Relaxed structures: FeTe2

In FeTe2, every Te atom was replaced by S or Se. Each began in the structure of FeTe2, and the atoms and the lattice relaxed within its symmetry.

FeS2 (Pnnm), relaxed in PBEsol (GPAW):
{"group": "Pnnm", "cell": {"a": 4.381, "b": 5.351, "c": 3.355}, "sites": [["Fe", "2a", 0, 0, 0], ["S", "4g", 0.2065, 0.3748, 0]]}
